Relaxed structures: Ba2ZrRuO6

In Ba2ZrRuO6, a fraction x of the Ba atoms was replaced by Sr. Every composition used one cell of 10 atoms with 2 of these sites, and the atoms and the lattice relaxed.

Ba2ZrRuO6 (C2/m), spin-polarized, relaxed in LDA (SIESTA) (doubtful):
{"group": "C2/m", "cell": {"a": 10.643, "b": 3.246, "c": 7.801, "beta": 90.41}, "sites": [["Ba", "4i", 0.2451, 0.5, 0.2615], ["O", "4i", 0.0472, 0, 0.2568], ["O", "4i", 0.1096, 0.5, 0.5419], ["O", "4i", 0.1246, 0.5, 0.9593], ["Ru", "2c", 0, 0, 0.5], ["Zr", "2a", 0, 0, 0]]}

BaSrZrRuO6 (Cm), spin-polarized, relaxed in LDA (SIESTA) (doubtful):
{"group": "Cm", "cell": {"a": 10.412, "b": 3.22, "c": 7.695, "beta": 90.43}, "sites": [["Ba", "2a", 0.2518, 0, 0.7367], ["O", "2a", 0.0631, 0, 0.2573], ["O", "2a", 0.1117, 0.5, 0.5364], ["O", "2a", 0.1254, 0.5, 0.9638], ["O", "2a", 0.3714, 0, 0.0558], ["O", "2a", 0.3869, 0, 0.4461], ["O", "2a", 0.4528, 0.5, 0.743], ["Ru", "2a", 0.497, 0.5, 0.4955], ["Sr", "2a", 0.2414, 0.5, 0.2595], ["Zr", "2a", 0.4986, 0.5, 0.0059]]}

Sr2ZrRuO6 (C2/m), spin-polarized, relaxed in PBE (VASP):
{"group": "C2/m", "cell": {"a": 10.557, "b": 3.243, "c": 7.733, "beta": 90.37}, "sites": [["O", "4i", 0.0615, 0, 0.259], ["O", "4i", 0.119, 0.5, 0.5484], ["O", "4i", 0.1266, 0.5, 0.951], ["Ru", "2c", 0, 0, 0.5], ["Sr", "4i", 0.2447, 0.5, 0.2619], ["Zr", "2a", 0, 0, 0]]}

Sr2ZrRuO6 (C2/m), spin-polarized, relaxed in LDA (SIESTA) (doubtful):
{"group": "C2/m", "cell": {"a": 10.134, "b": 3.193, "c": 7.614, "beta": 90.36}, "sites": [["O", "4i", 0.0615, 0, 0.2571], ["O", "4i", 0.1159, 0.5, 0.5488], ["O", "4i", 0.13, 0.5, 0.9481], ["Ru", "2c", 0, 0, 0.5], ["Sr", "4i", 0.2451, 0.5, 0.2623], ["Zr", "2a", 0, 0, 0]]}
